Relaxed structures: Sr2ZrSnO6

In Sr2ZrSnO6, a fraction x of the Sr atoms was replaced by Ba. Every composition used one cell of 10 atoms with 2 of these sites, and the atoms and the lattice relaxed.

Sr2ZrSnO6 (I4/m), relaxed in SCAN (VASP):
{"group": "I4/m", "cell": {"a": 5.733, "c": 8.265}, "sites": [["O", "4e", 0, 0, 0.2486], ["O", "8h", 0.1967, 0.7001, 0], ["Sn", "2a", 0, 0, 0], ["Sr", "4d", 0, 0.5, 0.25], ["Zr", "2b", 0, 0, 0.5]]}

BaSrZrSnO6 (I-4), relaxed in PBEsol (VASP):
{"group": "I-4", "cell": {"a": 5.791, "c": 8.299}, "sites": [["Ba", "2c", 0, 0.5, 0.25], ["O", "4e", 0, 0, 0.2494], ["O", "8g", 0.2087, 0.7104, 0.9911], ["Sn", "2a", 0, 0, 0], ["Sr", "2d", 0, 0.5, 0.75], ["Zr", "2b", 0, 0, 0.5]]}

BaSrZrSnO6 (I-4), relaxed in SCAN (VASP):
{"group": "I-4", "cell": {"a": 5.812, "c": 8.307}, "sites": [["Ba", "2c", 0, 0.5, 0.25], ["O", "4e", 0, 0, 0.2487], ["O", "8g", 0.2133, 0.7163, 0.9917], ["Sn", "2a", 0, 0, 0], ["Sr", "2d", 0, 0.5, 0.75], ["Zr", "2b", 0, 0, 0.5]]}

Ba2ZrSnO6 (Fm-3m), relaxed in SCAN (VASP):
{"group": "Fm-3m", "cell": {"a": 8.325}, "sites": [["Ba", "8c", 0.25, 0.25, 0.25], ["O", "24e", 0, 0, 0.2487], ["Sn", "4a", 0, 0, 0], ["Zr", "4b", 0, 0, 0.5]]}
